Relaxed structures: Mg3Bi2

In Mg3Bi2, every Bi atom was replaced by As or Sb. Each began in the structure of Mg3Bi2, and the atoms and the lattice relaxed within its symmetry.

Mg3As2 (P-3m1), relaxed in PBE (VASP):
{"group": "P-3m1", "cell": {"a": 4.296, "c": 6.759}, "sites": [["As", "2d", "1/3", "2/3", 0.2305], ["Mg", "1a", 0, 0, 0], ["Mg", "2d", "1/3", "2/3", 0.6415]]}

Mg3Sb2 (P-3m1), relaxed in PBE (VASP):
{"group": "P-3m1", "cell": {"a": 4.599, "c": 7.265}, "sites": [["Mg", "1a", 0, 0, 0], ["Mg", "2d", "1/3", "2/3", 0.6322], ["Sb", "2d", "1/3", "2/3", 0.2254]]}

Mg3Sb2 (P-3m1), held on the lattice of Mg3Bi2, relaxed in PBE (VASP):
{"group": "P-3m1", "cell": {"a": 4.714, "c": 7.419}, "sites": [["Mg", "1a", 0, 0, 0], ["Mg", "2d", "1/3", "2/3", 0.6336], ["Sb", "2d", "1/3", "2/3", 0.2293]]}
